Relaxed structures: HfNbSn2S8

One point defect at a time was put into a sheet of HfNbSn2S8: S vacancy (site 5 of 8); Hf-on-Sn antisite (site 1 of 2); Sn vacancy (site 2 of 2). The perfect cell has 36 atoms. Its lattice was held, and the atoms relaxed.

A sheet of HfNbSn2S8, relaxed in r2SCAN:
36
Lattice="12.6973 0 0 0 10.7745 0 0 0 16.0388" pbc="T T F"
S 2.161 0 6.533
S 5.322 1.796 6.486
S 2.161 3.591 6.533
S 5.322 5.387 6.486
S 2.161 7.183 6.533
S 5.322 8.979 6.486
S 8.361 0 6.619
S 11.646 1.796 6.573
S 8.361 3.591 6.619
S 11.646 5.387 6.573
S 8.361 7.183 6.619
S 11.646 8.979 6.573
Nb 6.261 0 7.945
Hf 3.242 1.796 7.947
Nb 6.261 3.591 7.945
Hf 3.242 5.387 7.947
Nb 6.261 7.183 7.945
Hf 3.242 8.979 7.947
Sn 0.021 0 8.035
Sn 0.021 3.591 8.035
Sn 0.021 7.183 8.035
Sn 9.521 1.796 8.068
Sn 9.521 5.387 8.068
Sn 9.521 8.979 8.068
S 4.285 0 9.429
S 7.282 1.796 9.385
S 4.285 3.591 9.429
S 7.282 5.387 9.385
S 4.285 7.183 9.429
S 7.282 8.979 9.385
S 10.592 0 9.531
S 1.141 1.796 9.46
S 10.592 3.591 9.531
S 1.141 5.387 9.46
S 10.592 7.183 9.531
S 1.141 8.979 9.46

A sheet of HfNbSn2S8, relaxed in PBEsol:
36
Lattice="12.5717 0 0 0 10.6311 0 0 0 16.0388" pbc="T T F"
S 2.16 0 6.513
S 5.288 1.772 6.481
S 2.16 3.544 6.513
S 5.288 5.316 6.481
S 2.16 7.087 6.513
S 5.288 8.859 6.481
S 8.258 0 6.609
S 11.528 1.772 6.552
S 8.258 3.544 6.609
S 11.528 5.316 6.552
S 8.258 7.087 6.609
S 11.528 8.859 6.552
Hf 3.221 1.772 7.937
Hf 3.221 5.316 7.937
Hf 3.221 8.859 7.937
Sn 0.026 0 8.035
Nb 6.163 0 7.968
Sn 0.026 3.544 8.035
Nb 6.163 3.544 7.968
Sn 0.026 7.087 8.035
Nb 6.163 7.087 7.968
Sn 9.418 1.772 8.053
Sn 9.418 5.316 8.053
Sn 9.418 8.859 8.053
S 7.196 1.772 9.394
S 7.196 5.316 9.394
S 7.196 8.859 9.394
S 4.239 0 9.458
S 10.48 0 9.541
S 1.166 1.772 9.47
S 4.239 3.544 9.458
S 10.48 3.544 9.541
S 1.166 5.316 9.47
S 4.239 7.087 9.458
S 10.48 7.087 9.541
S 1.166 8.859 9.47

A sheet of HfNbSn2S8, relaxed in r2SCAN+D3(BJ)-ATM:
36
Lattice="12.6475 0 0 0 10.7355 0 0 0 16.0388" pbc="T T F"
S 2.151 0 6.529
S 5.301 1.789 6.48
S 2.151 3.578 6.529
S 5.301 5.368 6.48
S 2.151 7.157 6.529
S 5.301 8.946 6.48
S 8.333 0 6.614
S 11.598 1.789 6.572
S 8.333 3.578 6.614
S 11.598 5.368 6.572
S 8.333 7.157 6.614
S 11.598 8.946 6.572
Nb 6.234 0 7.943
Hf 3.229 1.789 7.946
Nb 6.234 3.578 7.943
Hf 3.229 5.368 7.946
Nb 6.234 7.157 7.943
Hf 3.229 8.946 7.946
Sn 0.021 0 8.038
Sn 0.021 3.578 8.038
Sn 0.021 7.157 8.038
Sn 9.482 1.789 8.068
Sn 9.482 5.368 8.068
Sn 9.482 8.946 8.068
S 4.27 0 9.433
S 7.256 1.789 9.387
S 4.27 3.578 9.433
S 7.256 5.368 9.387
S 4.27 7.157 9.433
S 7.256 8.946 9.387
S 10.548 0 9.536
S 1.139 1.789 9.466
S 10.548 3.578 9.536
S 1.139 5.368 9.466
S 10.548 7.157 9.536
S 1.139 8.946 9.466

A neutral S vacancy (site 5 of 8) in a sheet of HfNbSn2S8, 36-atom cell, relaxed in r2SCAN:
35
Lattice="12.6973 0 0 0 10.7745 0 0 0 16.0388" pbc="T T F"
S 5.269 5.387 6.375
S 5.195 1.795 6.458
S 8.334 3.58 6.537
S 11.69 5.387 6.517
S 8.334 7.195 6.537
S 5.195 8.98 6.458
S 8.296 0 6.632
S 11.666 1.73 6.608
S 2.207 3.478 6.606
S 2.207 7.297 6.606
S 11.666 9.044 6.608
Nb 6.312 3.635 7.806
Nb 6.312 7.14 7.806
Nb 6.201 0 7.86
Hf 3.264 5.387 7.885
Sn 0.033 3.593 8.004
Sn 9.556 5.387 8.033
Sn 0.033 7.181 8.004
Sn 9.442 1.815 8.091
Sn 9.442 8.96 8.091
Hf 3.472 1.987 8.225
Hf 3.472 8.787 8.225
Sn 12.478 0 8.252
S 7.217 1.821 9.33
S 7.31 5.387 9.283
S 7.217 8.954 9.33
S 1.19 1.741 9.382
S 1.156 5.387 9.425
S 1.19 9.033 9.382
S 4.209 0 9.483
S 10.632 3.581 9.505
S 4.359 3.748 9.52
S 4.359 7.026 9.52
S 10.632 7.193 9.505
S 10.483 0 9.659

A neutral S vacancy (site 5 of 8) in a sheet of HfNbSn2S8, 36-atom cell, relaxed in PBEsol:
35
Lattice="12.5717 0 0 0 10.6311 0 0 0 16.0388" pbc="T T F"
S 5.249 5.316 6.344
S 5.159 1.778 6.442
S 5.159 8.853 6.442
S 8.24 3.534 6.533
S 11.555 5.316 6.503
S 8.24 7.097 6.533
S 8.195 0 6.621
S 11.539 1.704 6.601
S 2.202 3.422 6.594
S 2.202 7.21 6.594
S 11.539 8.927 6.601
Nb 6.212 3.59 7.815
Nb 6.212 7.041 7.815
Nb 6.096 0 7.861
Hf 3.264 5.316 7.864
Sn 0.037 3.551 8.006
Sn 9.451 5.316 8.03
Sn 0.037 7.08 8.006
Sn 9.342 1.791 8.085
Sn 9.342 8.84 8.085
Hf 3.443 1.958 8.222
Hf 3.443 8.673 8.222
Sn 12.363 0 8.26
S 7.127 1.795 9.329
S 7.217 5.316 9.292
S 7.127 8.836 9.329
S 1.206 1.727 9.401
S 1.191 5.316 9.426
S 1.206 8.904 9.401
S 4.19 0 9.512
S 10.52 3.537 9.522
S 4.33 3.706 9.532
S 4.33 6.925 9.532
S 10.52 7.094 9.522
S 10.368 0 9.674

A neutral S vacancy (site 5 of 8) in a sheet of HfNbSn2S8, 36-atom cell, relaxed in r2SCAN+D3(BJ)-ATM:
35
Lattice="12.6475 0 0 0 10.7355 0 0 0 16.0388" pbc="T T F"
S 5.253 5.368 6.37
S 5.179 1.789 6.453
S 8.308 3.567 6.536
S 11.641 5.368 6.516
S 8.308 7.169 6.536
S 5.179 8.947 6.453
S 8.268 0 6.629
S 11.619 1.723 6.607
S 2.195 3.461 6.601
S 2.195 7.274 6.601
S 11.619 9.012 6.607
Nb 6.282 3.619 7.809
Nb 6.282 7.117 7.809
Nb 6.169 0 7.861
Hf 3.253 5.368 7.88
Sn 0.031 3.581 8.005
Sn 9.515 5.368 8.028
Sn 0.031 7.154 8.005
Sn 9.406 1.808 8.086
Sn 9.406 8.928 8.086
Hf 3.456 1.976 8.223
Hf 3.456 8.759 8.223
Sn 12.432 0 8.255
S 7.193 1.814 9.333
S 7.283 5.368 9.287
S 7.193 8.922 9.333
S 1.186 1.739 9.39
S 1.153 5.368 9.428
S 1.186 8.997 9.39
S 4.196 0 9.49
S 10.586 3.569 9.507
S 4.342 3.735 9.521
S 4.342 7.001 9.521
S 10.586 7.167 9.507
S 10.438 0 9.66

A neutral Hf-on-Sn antisite (site 1 of 2) in a sheet of HfNbSn2S8, 36-atom cell, relaxed in r2SCAN:
36
Lattice="12.6973 0 0 0 10.7745 0 0 0 16.0388" pbc="T T F"
S 5.358 1.796 6.478
S 2.158 3.594 6.527
S 5.327 5.368 6.483
S 2.169 7.183 6.534
S 5.327 8.998 6.483
S 2.158 10.772 6.527
S 11.578 1.796 6.57
S 8.383 3.612 6.593
S 11.643 5.4 6.601
S 8.357 7.183 6.647
S 11.643 8.966 6.601
S 8.383 10.754 6.593
Hf 3.264 1.796 7.906
Nb 6.291 3.598 7.924
Nb 6.256 7.183 7.934
Nb 6.291 10.768 7.924
Sn 12.695 0.02 8.029
Hf 9.412 1.796 8.03
Sn 12.695 3.571 8.029
Hf 3.232 5.384 7.952
Hf 3.232 8.982 7.952
Sn 9.539 5.396 8.117
Sn 0.037 7.183 8.076
Sn 9.539 8.969 8.117
S 4.31 0.002 9.413
S 1.155 1.796 9.438
S 7.279 1.796 9.397
S 4.31 3.59 9.413
S 7.288 5.38 9.377
S 4.285 7.183 9.428
S 7.288 8.986 9.377
S 10.551 0.05 9.523
S 10.551 3.541 9.523
S 1.15 5.366 9.468
S 1.15 9 9.468
S 10.616 7.183 9.583

A neutral Hf-on-Sn antisite (site 1 of 2) in a sheet of HfNbSn2S8, 36-atom cell, relaxed in PBEsol:
36
Lattice="12.5717 0 0 0 10.6311 0 0 0 16.0388" pbc="T T F"
S 5.325 1.772 6.462
S 2.154 3.548 6.508
S 5.289 5.298 6.474
S 2.16 7.087 6.524
S 5.289 8.876 6.474
S 2.154 10.627 6.508
S 11.446 1.772 6.554
S 8.282 3.568 6.574
S 11.521 5.336 6.591
S 8.269 7.087 6.647
S 11.521 8.839 6.591
S 8.282 10.607 6.574
Nb 6.216 0.006 7.946
Hf 3.248 1.772 7.895
Nb 6.216 3.538 7.946
Hf 3.212 5.306 7.942
Nb 6.146 7.087 7.925
Hf 3.212 8.869 7.942
Sn 12.567 0.021 8.032
Hf 9.292 1.772 7.999
Sn 12.567 3.522 8.032
Sn 9.44 5.321 8.117
Sn 0.044 7.087 8.088
Sn 9.44 8.853 8.117
S 4.271 0.009 9.434
S 1.182 1.772 9.442
S 7.198 1.772 9.413
S 4.271 3.535 9.434
S 7.195 5.311 9.38
S 7.195 8.864 9.38
S 10.43 0.069 9.532
S 10.43 3.475 9.532
S 1.176 5.291 9.482
S 4.256 7.087 9.451
S 1.176 8.884 9.482
S 10.506 7.087 9.606

A neutral Hf-on-Sn antisite (site 1 of 2) in a sheet of HfNbSn2S8, 36-atom cell, relaxed in r2SCAN+D3(BJ)-ATM:
36
Lattice="12.6475 0 0 0 10.7355 0 0 0 16.0388" pbc="T T F"
S 5.34 1.789 6.476
S 2.149 3.581 6.524
S 5.308 5.35 6.483
S 2.159 7.157 6.532
S 5.308 8.964 6.483
S 2.149 10.733 6.524
S 11.534 1.789 6.566
S 8.353 3.599 6.587
S 11.596 5.38 6.596
S 8.33 7.157 6.641
S 11.596 8.933 6.596
S 8.353 10.715 6.587
Hf 3.251 1.789 7.91
Nb 6.264 3.581 7.928
Nb 6.226 7.157 7.936
Nb 6.264 10.733 7.928
Sn 12.644 0.019 8.03
Hf 9.377 1.789 8.026
Sn 12.644 3.559 8.03
Hf 3.218 5.363 7.953
Hf 3.218 8.951 7.953
Sn 9.5 5.376 8.108
Sn 0.034 7.157 8.074
Sn 9.5 8.938 8.108
S 4.293 0.001 9.421
S 1.151 1.789 9.442
S 7.253 1.789 9.401
S 4.293 3.577 9.421
S 7.263 5.361 9.38
S 4.269 7.157 9.435
S 7.263 8.953 9.38
S 10.509 0.047 9.524
S 10.509 3.531 9.524
S 1.145 5.348 9.472
S 1.145 8.966 9.472
S 10.569 7.157 9.58

A neutral Sn vacancy (site 2 of 2) in a sheet of HfNbSn2S8, 36-atom cell, relaxed in r2SCAN:
35
Lattice="12.6973 0 0 0 10.7745 0 0 0 16.0388" pbc="T T F"
S 2.242 7.153 6.35
S 2.382 10.722 6.293
S 11.643 1.862 6.358
S 2.211 3.567 6.353
S 11.663 8.887 6.404
S 11.675 5.377 6.495
S 5.388 1.823 6.608
S 5.451 8.962 6.635
S 5.479 5.315 6.669
S 8.285 10.729 6.693
S 8.326 3.533 6.792
S 8.317 7.167 6.819
Hf 2.981 1.697 7.83
Hf 3.197 5.368 7.772
Hf 3.061 9.002 7.843
Sn 9.755 1.706 7.883
Sn 0.044 3.461 7.933
Sn 9.758 9 7.914
Sn 9.64 5.349 7.997
Sn 0.052 7.248 7.958
Nb 6.204 0.287 8.097
Nb 6.239 7.504 8.285
Nb 6.272 3.81 8.359
S 1.132 5.335 9.304
S 4.167 0.008 9.37
S 1.109 1.754 9.367
S 4.164 3.579 9.38
S 4.168 7.139 9.394
S 1.184 8.894 9.394
S 10.596 3.547 9.469
S 10.603 7.168 9.483
S 10.276 10.754 9.539
S 7.176 1.792 9.571
S 7.304 5.415 9.642
S 7.142 9.029 9.665

A neutral Sn vacancy (site 2 of 2) in a sheet of HfNbSn2S8, 36-atom cell, relaxed in PBEsol:
35
Lattice="12.5717 0 0 0 10.6311 0 0 0 16.0388" pbc="T T F"
S 2.204 3.531 6.334
S 2.23 7.069 6.335
S 2.417 10.589 6.255
S 11.546 1.805 6.358
S 11.554 8.806 6.416
S 11.575 5.306 6.494
S 5.362 1.816 6.633
S 5.41 8.851 6.63
S 5.441 5.259 6.678
S 8.161 10.58 6.68
S 8.209 3.479 6.769
S 8.197 7.062 6.791
Hf 2.988 1.693 7.804
Hf 3.175 5.308 7.766
Hf 3.057 8.885 7.828
Sn 9.637 1.68 7.865
Sn 9.625 8.878 7.909
Sn 0.048 3.399 7.957
Sn 9.531 5.273 7.984
Sn 0.05 7.17 7.983
Nb 6.122 0.244 8.148
Nb 6.15 7.372 8.286
Nb 6.18 3.717 8.366
S 1.142 5.265 9.322
S 4.104 0.014 9.402
S 1.126 1.671 9.358
S 4.089 3.54 9.403
S 4.101 7.052 9.415
S 1.198 8.824 9.399
S 10.483 3.49 9.476
S 10.483 7.075 9.493
S 7.138 1.768 9.576
S 7.243 5.353 9.611
S 7.093 8.926 9.636
S 10.143 10.616 9.554

A neutral Sn vacancy (site 2 of 2) in a sheet of HfNbSn2S8, 36-atom cell, relaxed in r2SCAN+D3(BJ)-ATM:
35
Lattice="12.6475 0 0 0 10.7355 0 0 0 16.0388" pbc="T T F"
S 2.367 10.685 6.295
S 11.604 1.844 6.358
S 2.202 3.555 6.354
S 2.232 7.128 6.352
S 11.622 8.868 6.407
S 11.631 5.358 6.494
S 5.368 1.818 6.611
S 5.426 8.931 6.631
S 5.457 5.3 6.67
S 8.253 10.69 6.683
S 8.292 3.518 6.779
S 8.284 7.139 6.803
Hf 2.968 1.692 7.834
Hf 3.18 5.351 7.781
Hf 3.044 8.971 7.85
Sn 9.714 1.698 7.88
Sn 0.041 3.446 7.936
Sn 9.714 8.97 7.912
Sn 9.597 5.329 7.992
Sn 0.049 7.226 7.962
Nb 6.181 0.28 8.102
Nb 6.215 7.472 8.275
Nb 6.249 3.791 8.356
S 1.123 5.316 9.312
S 4.152 0.008 9.379
S 1.098 1.738 9.372
S 4.147 3.565 9.388
S 4.153 7.116 9.4
S 1.171 8.872 9.401
S 10.55 3.534 9.467
S 10.554 7.142 9.481
S 10.244 10.716 9.537
S 7.163 1.785 9.57
S 7.286 5.396 9.637
S 7.131 8.996 9.653
